Trigonal CaLa3Sn2 from first principles

CaLa3Sn2 was built from La2Pb (P63/mmc; itself made from La2In by substitution) by replacing Pb by Sn, then replacing 25% of the La by Ca in an ordered pattern.

How was it computed?
The DFT code relaxed the cell in PBE, with the DFT code's soft PAW datasets, plane waves to 420 eV, Gaussian smearing of 0.1 eV. A copy was also relaxed with the machine-learned potential PET-MAD-S 1.6 and r2SCAN.

Computing times, on virtual CPUs of a shared Intel Xeon (Granite Rapids) server
Method | k-points | One run
PBE | 8×8×5 | 31 s on 1 CPU
r2SCAN | 8×8×5 | 46 s on 1 CPU
PET-MAD-S 1.6 | n/a | under 1 s on 1 CPU
One run is the wall time to compute the 6-atom cell from scratch, at fixed geometry with those k-points, plus any analysis of its bands, orbitals and charges, which differs between methods.

The density of states is a broadened average over interpolated bands, and can be 20% or more from the value at the Fermi level itself.

Where are the atoms?
The crystal is trigonal (P-3m1). Its primitive cell in POSCAR format:
CaLa3Sn2
1.0
5.626 0 0
-2.813 4.8723 0
0 0 7.0336
Ca La Sn
1 3 2
Direct
0 0 0
0 0 0.5
0.6667 0.3333 0.2472
0.3333 0.6667 0.7528
0.3333 0.6667 0.2594
0.6667 0.3333 0.7406

What does the calculation predict?
Method | Formation energy (eV/atom) | Volume per atom (Å³) | Bulk modulus (GPa) | Density of states within 0.4 eV of E_F (states/eV per atom)
PBE | −0.589 | 32.13 | n/a | 1.09
PET-MAD-S 1.6 | −0.714 | 31.49 | 45 | n/a
r2SCAN | −0.682 | 32.01 | n/a | 0.99

It has no band gap in PBE.

What is known of its stability?
At 0 K, PET-MAD-S 1.6 finds no imaginary vibration in a supercell of 48 atoms.